Magnetic moments of K2Cr2Ga2O7 (P-3m1)

The starting structure is that of K2Sb2Al2O7 (P-3m1), with Sb replaced by Cr, and Al replaced by Ga.

VASP relaxed the atoms and the lattice in PBE+U, with PBE PAW potentials (O, K_sv, Cr_pv, Ga_d), a 520 eV cutoff, Gaussian smearing of 0.05 eV, U = 3.7 eV on Cr d and 5×5×3 k-points along the computed cell's own vectors. r2SCAN was run once at that geometry, with no U, from the same starting spins. Its potential for Cr has the 3p shell in the core. The spins are collinear and spin–orbit coupling is left out, so no moment has an orbital part. An atom's moment is the part within a sphere round it, so the atoms' moments needn't add up to the cell's. In a test, such moments on V to Ni lay typically 0.2 to 0.4 μB from measured ordered moments. In a test, a search of spin orders like the one below ended with antiparallel spins for three in four known antiferromagnets, and with parallel ones for seven in eight ferromagnets.

Computing times, on virtual CPUs of a shared Intel Xeon server
Method | k-points | Work | Runs | Total CPU time
PBE+U (VASP) | 5×5×3 | 1 cell of 13 atoms, relaxed | 8 | 94 min
r2SCAN (VASP) | 5×5×3 | 1 cell of 13 atoms, fixed geometry | 1 | 17 min
A total includes any relaxation, mostly from another method's geometry, and further runs for band edges, spin states, other properties or references, whose cells and meshes can differ.

A machine-learned potential finds that the relaxed structure, once disturbed, distorts and gains about 90 meV per atom or more. The PBE+U formation energy is against the pure elements, each relaxed by the same method but with no U on Cr. It includes the fitted corrections of Wang et al. (2021) that the Materials Project uses: −0.687 eV for each O and −1.999 eV for each Cr. In a test on known compounds, such values lay typically 0.05 eV per atom from measured enthalpies, and over 0.18 in one case of ten. It doesn't show whether the crystal is stable against other compounds.

The crystal is trigonal (P-3m1). Its 13-atom cell in POSCAR format:
K2Cr2Ga2O7
1.0
5.9585 0 0
-2.9792 5.1602 0
0 0 8.9996
O K Cr Ga
7 2 2 2
Direct
0.8365 0.6729 0.2884
0.1635 0.3271 0.7116
0.1635 0.8365 0.7116
0.3271 0.1635 0.2884
0 0 0
0.8365 0.1635 0.2884
0.6729 0.8365 0.7116
0.3333 0.6667 0.3716
0.6667 0.3333 0.6284
0.3333 0.6667 0.7566
0.6667 0.3333 0.2434
0 0 0.1991
0 0 0.8009

Spin moments in μB, in the same order of atoms:
PBE+U: 0.05 −0.05 −0.05 0.05 0.00 0.05 −0.05 0.00 0.00 2.91 −2.91 −0.02 0.02
r2SCAN: 0.04 −0.04 −0.04 0.04 0.00 0.04 −0.04 0.00 0.00 2.78 −2.78 −0.02 0.02

Property | Method and value
Net spin moment of the 13-atom cell | PBE+U gives 0.00 μB, r2SCAN gives 0.00 μB
Formation energy | PBE+U gives −1.925 eV/atom
Volume | PBE+U gives 21.29 Å³ per atom

In PBE+U the state given has antiparallel spins that cancel, and a gap at the computed k-points. Its spins started with sizes of 4 μB on Cr. The crystal was first relaxed from a start with parallel spins, and two other patterns of signs were then tried at that geometry. The lower lay 3 meV per atom of Cr below the first state, so it was relaxed in its turn and is the one given. The first had parallel spins, with a net moment of 6.00 μB for this cell. So small a difference leaves the true order open. The relaxation kept the symmetry of the atoms and their starting spins. Any distortions of under 0.02 Å were then averaged out.